Relaxed structures: LaYP2

In LaYP2, every Y atom was replaced by Sc or Lu. Each began in the structure of LaYP2, and the atoms and the lattice relaxed within its symmetry.

LaYP2 (R-3m), relaxed in PBEsol (VASP):
{"group": "R-3m", "cell": {"a": 4.095, "c": 20.051}, "sites": [["La", "3a", 0, 0, 0], ["P", "6c", 0, 0, 0.2454], ["Y", "3b", 0, 0, 0.5]]}

LaYP2 (R-3m), relaxed in rMS-RPBEl (VASP):
{"group": "R-3m", "cell": {"a": 4.163, "c": 20.373}, "sites": [["La", "3a", 0, 0, 0], ["P", "6c", 0, 0, 0.2458], ["Y", "3b", 0, 0, 0.5]]}

LaScP2 (R-3m), relaxed in rMS-RPBEl (VASP):
{"group": "R-3m", "cell": {"a": 4.052, "c": 19.69}, "sites": [["La", "3a", 0, 0, 0], ["P", "6c", 0, 0, 0.2409], ["Sc", "3b", 0, 0, 0.5]]}

LaLuP2 (R-3m), relaxed in PBEsol (VASP):
{"group": "R-3m", "cell": {"a": 4.045, "c": 19.78}, "sites": [["La", "3a", 0, 0, 0], ["Lu", "3b", 0, 0, 0.5], ["P", "6c", 0, 0, 0.2431]]}

LaLuP2 (R-3m), relaxed in rMS-RPBEl (VASP):
{"group": "R-3m", "cell": {"a": 4.104, "c": 20.011}, "sites": [["La", "3a", 0, 0, 0], ["Lu", "3b", 0, 0, 0.5], ["P", "6c", 0, 0, 0.2432]]}

LaScP2 (R-3m), held on the lattice of LaYP2, relaxed in r2SCAN (VASP):
{"group": "R-3m", "cell": {"a": 4.154, "c": 20.345}, "sites": [["La", "3a", 0, 0, 0], ["P", "6c", 0, 0, 0.2411], ["Sc", "3b", 0, 0, 0.5]]}

LaScP2 (R-3m), held on the lattice of LaYP2, relaxed in PBEsol (VASP):
{"group": "R-3m", "cell": {"a": 4.095, "c": 20.051}, "sites": [["La", "3a", 0, 0, 0], ["P", "6c", 0, 0, 0.2407], ["Sc", "3b", 0, 0, 0.5]]}

LaScP2 (R-3m), held on the lattice of LaYP2, relaxed in rMS-RPBEl (VASP):
{"group": "R-3m", "cell": {"a": 4.163, "c": 20.373}, "sites": [["La", "3a", 0, 0, 0], ["P", "6c", 0, 0, 0.2415], ["Sc", "3b", 0, 0, 0.5]]}
